Relaxed structures: Si2CGe

One point defect at a time was put into Si2CGe: C vacancy; Si-on-C antisite; F interstitial. The perfect cell has 32 atoms. Its lattice was held, and the atoms relaxed.

A neutral C vacancy in Si2CGe (P-4m2), 32-atom cell, relaxed in PBEsol (VASP):
{"group": "I-42m", "cell": {"a": 9.666, "c": 10.207}, "sites": [["C", "2b", 0, 0, 0.5], ["C", "4c", 0, 0.5, 0], ["C", "8i", 0.2432, 0.2432, 0.5022], ["Ge", "16j", 0.0059, 0.2439, 0.7589], ["Si", "8i", 0.122, 0.122, 0.9342], ["Si", "8i", 0.1226, 0.1226, 0.4], ["Si", "16j", 0.1226, 0.3723, 0.5984]]}

A neutral Si-on-C antisite in Si2CGe (P-4m2), 32-atom cell, relaxed in PBEsol (VASP):
{"group": "I-42m", "cell": {"a": 9.666, "c": 10.207}, "sites": [["C", "2b", 0, 0, 0.5], ["C", "4c", 0, 0.5, 0], ["C", "8i", 0.2387, 0.2387, 0.4995], ["Ge", "16j", 0.0022, 0.2553, 0.2506], ["Si", "2a", 0, 0, 0], ["Si", "8i", 0.1191, 0.1191, 0.3994], ["Si", "8i", 0.1478, 0.8522, 0.1116], ["Si", "16j", 0.122, 0.3745, 0.5952]]}

A neutral F interstitial in Si2CGe (P-4m2), 32-atom cell, relaxed in PBEsol (VASP):
{"group": "I-42m", "cell": {"a": 9.666, "c": 10.207}, "sites": [["C", "8f", 0, 0.2512, 0], ["C", "8g", 0, 0.2569, 0.5], ["F", "2b", 0, 0, 0.5], ["Ge", "4d", 0, 0.5, 0.25], ["Ge", "4e", 0, 0, 0.2415], ["Ge", "8i", 0.2478, 0.2478, 0.2519], ["Si", "8i", 0.1264, 0.1264, 0.5998], ["Si", "8i", 0.1267, 0.1267, 0.0933], ["Si", "16j", 0.1234, 0.3751, 0.9022]]}
